Relaxed structures: Pd5Au7

Films of Pd5Au7 with (100) faces were cut to different thicknesses. Each has the bulk's composition, and bare surfaces. Indices refer to the conventional cell of the ordered crystal (C2/m). On the hexagonal axes of the simpler crystal in which Pd and Au aren't told apart, (100) is of the type {10-12}. The in-plane lattice was held at the bulk's, and all atoms relaxed.

Pd5Au7 (C2/m), relaxed in PBEsol:
{"group": "C2/m", "cell": {"a": 14.548, "b": 2.829, "c": 10.514, "beta": 117.76}, "sites": [["Au", "2d", 0, 0.5, 0.5], ["Au", "4i", 0.029, 0, 0.7509], ["Au", "4i", 0.141, 0.5, 0.2537], ["Au", "4i", 0.1673, 0.5, 0.0036], ["Pd", "2a", 0, 0, 0], ["Pd", "4i", 0.1676, 0, 0.5011], ["Pd", "4i", 0.1939, 0.5, 0.7473]]}

The (100) surface of Pd5Au7 (C2/m), 6.4 Å film, relaxed in r2SCAN:
12
Lattice="10.6186 0 0 0 2.8578 0 0 0 18.0014" pbc="T T F"
Pd 9.944 0 6.557
Au 2.265 0 6.839
Pd 7.557 1.429 6.853
Au 5.111 0 7.115
Au 0.579 1.429 8.636
Au 8.725 0 9.001
Pd 3.416 1.429 9.001
Au 6.253 1.429 9.365
Au 1.721 0 10.886
Pd 9.894 1.429 11.149
Au 4.568 0 11.162
Pd 7.507 0 11.445

The (100) surface of Pd5Au7 (C2/m), 6.4 Å film, relaxed in PBEsol:
12
Lattice="10.5137 0 0 0 2.8291 0 0 0 18.0014" pbc="T T F"
Pd 9.847 0 6.573
Au 2.241 0 6.858
Pd 7.492 1.415 6.862
Au 5.062 0 7.138
Au 0.573 1.415 8.643
Au 8.639 0 9.001
Pd 3.382 1.415 9.001
Au 6.192 1.415 9.358
Au 1.703 0 10.863
Au 4.524 0 11.144
Pd 9.787 1.415 11.14
Pd 7.431 0 11.429

The (100) surface of Pd5Au7 (C2/m), 12.8 Å film, relaxed in r2SCAN:
24
Lattice="10.6186 0 0 0 2.8578 0 0 0 24.4262" pbc="T T F"
Pd 9.962 0 6.564
Au 2.255 0 6.759
Pd 7.58 1.429 6.853
Au 5.126 0 7.049
Au 0.584 1.429 8.613
Pd 3.43 1.429 8.895
Au 8.718 0 9.029
Au 6.241 1.429 9.324
Au 1.71 0 10.797
Au 4.522 0 11.116
Pd 9.866 1.429 11.161
Pd 7.394 0 11.494
Pd 2.854 1.429 12.932
Pd 0.382 0 13.265
Au 5.726 1.429 13.31
Au 8.538 1.429 13.629
Au 4.007 0 15.102
Au 1.53 1.429 15.397
Pd 6.818 0 15.531
Au 9.664 0 15.813
Au 5.122 1.429 17.377
Pd 2.668 0 17.573
Au 7.993 1.429 17.668
Pd 0.287 1.429 17.863

The (100) surface of Pd5Au7 (C2/m), 12.8 Å film, relaxed in PBEsol:
24
Lattice="10.5137 0 0 0 2.8291 0 0 0 24.4262" pbc="T T F"
Pd 9.857 0 6.6
Au 2.23 0 6.809
Pd 7.51 1.415 6.892
Au 5.075 0 7.108
Au 0.573 1.415 8.637
Pd 3.393 1.415 8.927
Au 8.631 0 9.054
Au 6.179 1.415 9.352
Au 1.692 0 10.801
Au 4.478 0 11.128
Pd 9.767 1.415 11.173
Pd 7.329 0 11.502
Pd 2.818 1.415 12.924
Pd 0.38 0 13.253
Au 5.669 1.415 13.298
Au 8.455 1.415 13.625
Au 3.968 0 15.074
Au 1.516 1.415 15.372
Pd 6.754 0 15.499
Au 9.574 0 15.789
Au 5.072 1.415 17.318
Pd 2.637 0 17.534
Au 7.917 1.415 17.618
Pd 0.29 1.415 17.826

The (100) surface of Pd5Au7 (C2/m), 19.3 Å film, relaxed in r2SCAN:
36
Lattice="10.6186 0 0 0 2.8578 0 0 0 30.8511" pbc="T T F"
Pd 9.945 0 6.525
Au 2.239 0 6.722
Pd 7.57 1.429 6.821
Au 5.118 0 7.017
Au 0.57 1.429 8.574
Pd 3.416 1.429 8.857
Au 8.709 0 8.997
Au 6.231 1.429 9.294
Au 1.696 0 10.763
Au 4.503 0 11.075
Pd 9.868 1.429 11.132
Pd 7.397 0 11.461
Pd 2.834 1.429 12.904
Au 5.714 1.429 13.249
Pd 0.394 0 13.256
Au 8.556 1.429 13.591
Au 3.989 0 15.052
Pd 6.832 0 15.426
Au 1.523 1.429 15.426
Au 9.676 0 15.799
Au 5.108 1.429 17.26
Pd 2.652 0 17.595
Au 7.95 1.429 17.602
Pd 0.212 1.429 17.947
Pd 6.267 0 19.39
Pd 3.797 1.429 19.719
Au 9.161 0 19.776
Au 1.35 0 20.088
Au 7.434 1.429 21.557
Au 4.956 0 21.854
Pd 10.249 1.429 21.994
Au 2.476 1.429 22.277
Au 8.546 0 23.834
Pd 6.095 1.429 24.03
Au 0.807 0 24.129
Pd 3.719 0 24.326

The (100) surface of Pd5Au7 (C2/m), 19.3 Å film, relaxed in PBEsol:
36
Lattice="10.5137 0 0 0 2.8291 0 0 0 30.8511" pbc="T T F"
Pd 9.856 0 6.59
Au 2.23 0 6.799
Pd 7.516 1.415 6.882
Au 5.084 0 7.1
Au 0.574 1.415 8.628
Pd 3.392 1.415 8.915
Au 8.634 0 9.047
Au 6.182 1.415 9.346
Au 1.688 0 10.795
Au 4.47 0 11.113
Pd 9.776 1.415 11.17
Pd 7.338 0 11.494
Pd 2.804 1.415 12.923
Pd 0.395 0 13.27
Au 5.66 1.415 13.266
Au 8.474 1.415 13.613
Au 3.949 0 15.054
Pd 6.765 0 15.426
Au 1.508 1.415 15.426
Au 9.58 0 15.797
Au 5.055 1.415 17.238
Pd 2.621 0 17.581
Au 7.87 1.415 17.585
Pd 0.211 1.415 17.928
Pd 6.191 0 19.357
Au 9.059 0 19.738
Pd 3.753 1.415 19.681
Au 1.327 0 20.056
Au 7.348 1.415 21.505
Au 4.895 0 21.804
Pd 10.138 1.415 21.936
Au 2.442 1.415 22.223
Au 8.445 0 23.751
Pd 6.013 1.415 23.969
Au 0.786 0 24.052
Pd 3.674 0 24.261
